Relaxed structures: PbSb2O6

Biaxial strain was applied to PbSb2O6 in the (0001) plane. Positive strain is tensile. The atoms and the rest of the lattice relaxed, so that the only stress is the imposed one.

PbSb2O6 (P-31m), relaxed in LAK (VASP):
{"group": "P-31m", "cell": {"a": 5.345, "c": 5.446}, "sites": [["O", "6k", 0, 0.3806, 0.2977], ["Pb", "1a", 0, 0, 0], ["Sb", "2d", "1/3", "2/3", 0.5]]}

PbSb2O6 (P-31m), -1.5% biaxial strain in the (0001) plane, relaxed in r2SCAN (VASP):
{"group": "P-31m", "cell": {"a": 5.238, "c": 5.501}, "sites": [["O", "6k", 0, 0.3762, 0.2975], ["Pb", "1a", 0, 0, 0], ["Sb", "2d", "1/3", "2/3", 0.5]]}

PbSb2O6 (P-31m), -1.5% biaxial strain in the (0001) plane, relaxed in PBEsol (VASP):
{"group": "P-31m", "cell": {"a": 5.254, "c": 5.461}, "sites": [["O", "6k", 0, 0.3757, 0.2938], ["Pb", "1a", 0, 0, 0], ["Sb", "2d", "1/3", "2/3", 0.5]]}

PbSb2O6 (P-31m), -1.5% biaxial strain in the (0001) plane, relaxed in LAK (VASP):
{"group": "P-31m", "cell": {"a": 5.265, "c": 5.542}, "sites": [["O", "6k", 0, 0.3778, 0.2995], ["Pb", "1a", 0, 0, 0], ["Sb", "2d", "1/3", "2/3", 0.5]]}

PbSb2O6 (P-31m), -1.5% biaxial strain in the (0001) plane, relaxed in LDA (CP2K):
{"group": "P-31m", "cell": {"a": 5.266, "c": 5.303}, "sites": [["O", "6k", 0, 0.3753, 0.2881], ["Pb", "1a", 0, 0, 0], ["Sb", "2d", "1/3", "2/3", 0.5]]}

PbSb2O6 (P-31m), -3% biaxial strain in the (0001) plane, relaxed in r2SCAN (VASP):
{"group": "P-31m", "cell": {"a": 5.158, "c": 5.597}, "sites": [["O", "6k", 0, 0.3728, 0.2993], ["Pb", "1a", 0, 0, 0], ["Sb", "2d", "1/3", "2/3", 0.5]]}

PbSb2O6 (P-31m), -3% biaxial strain in the (0001) plane, relaxed in PBEsol (VASP):
{"group": "P-31m", "cell": {"a": 5.174, "c": 5.558}, "sites": [["O", "6k", 0, 0.3724, 0.2957], ["Pb", "1a", 0, 0, 0], ["Sb", "2d", "1/3", "2/3", 0.5]]}

PbSb2O6 (P-31m), -3% biaxial strain in the (0001) plane, relaxed in LAK (VASP):
{"group": "P-31m", "cell": {"a": 5.185, "c": 5.635}, "sites": [["O", "6k", 0, 0.3744, 0.3013], ["Pb", "1a", 0, 0, 0], ["Sb", "2d", "1/3", "2/3", 0.5]]}

PbSb2O6 (P-31m), -3% biaxial strain in the (0001) plane, relaxed in LDA (CP2K):
{"group": "P-31m", "cell": {"a": 5.186, "c": 5.401}, "sites": [["O", "6k", 0, 0.3728, 0.29], ["Pb", "1a", 0, 0, 0], ["Sb", "2d", "1/3", "2/3", 0.5]]}

PbSb2O6 (P-31m), -4.5% biaxial strain in the (0001) plane, relaxed in r2SCAN (VASP):
{"group": "P-31m", "cell": {"a": 5.079, "c": 5.692}, "sites": [["O", "6k", 0, 0.3688, 0.3011], ["Pb", "1a", 0, 0, 0], ["Sb", "2d", "1/3", "2/3", 0.5]]}

PbSb2O6 (P-31m), -4.5% biaxial strain in the (0001) plane, relaxed in PBEsol (VASP):
{"group": "P-31m", "cell": {"a": 5.094, "c": 5.655}, "sites": [["O", "6k", 0, 0.3685, 0.2975], ["Pb", "1a", 0, 0, 0], ["Sb", "2d", "1/3", "2/3", 0.5]]}

PbSb2O6 (P-31m), -4.5% biaxial strain in the (0001) plane, relaxed in LDA (GPAW):
{"group": "P-31m", "cell": {"a": 5.033, "c": 5.569}, "sites": [["O", "6k", 0, 0.3689, 0.2982], ["Pb", "1a", 0, 0, 0], ["Sb", "2d", "1/3", "2/3", 0.5]]}

PbSb2O6 (P-31m), -4.5% biaxial strain in the (0001) plane, relaxed in LAK (VASP):
{"group": "P-31m", "cell": {"a": 5.105, "c": 5.731}, "sites": [["O", "6k", 0, 0.3705, 0.3031], ["Pb", "1a", 0, 0, 0], ["Sb", "2d", "1/3", "2/3", 0.5]]}

PbSb2O6 (P-31m), -4.5% biaxial strain in the (0001) plane, other dimensions held, relaxed in r2SCAN (VASP):
{"group": "P-31m", "cell": {"a": 5.079, "c": 5.405}, "sites": [["O", "6k", 0, 0.3727, 0.2918], ["Pb", "1a", 0, 0, 0], ["Sb", "2d", "1/3", "2/3", 0.5]]}

PbSb2O6 (P-31m), -4.5% biaxial strain in the (0001) plane, other dimensions held, relaxed in PBEsol (VASP):
{"group": "P-31m", "cell": {"a": 5.094, "c": 5.366}, "sites": [["O", "6k", 0, 0.3727, 0.2877], ["Pb", "1a", 0, 0, 0], ["Sb", "2d", "1/3", "2/3", 0.5]]}

PbSb2O6 (P-31m), -4.5% biaxial strain in the (0001) plane, other dimensions held, relaxed in LAK (VASP):
{"group": "P-31m", "cell": {"a": 5.105, "c": 5.446}, "sites": [["O", "6k", 0, 0.3741, 0.294], ["Pb", "1a", 0, 0, 0], ["Sb", "2d", "1/3", "2/3", 0.5]]}

PbSb2O6 (P-31m), -4.5% biaxial strain in the (0001) plane, other dimensions held, relaxed in LDA (CP2K):
{"group": "P-31m", "cell": {"a": 5.106, "c": 5.203}, "sites": [["O", "6k", 0, 0.3737, 0.2816], ["Pb", "1a", 0, 0, 0], ["Sb", "2d", "1/3", "2/3", 0.5]]}
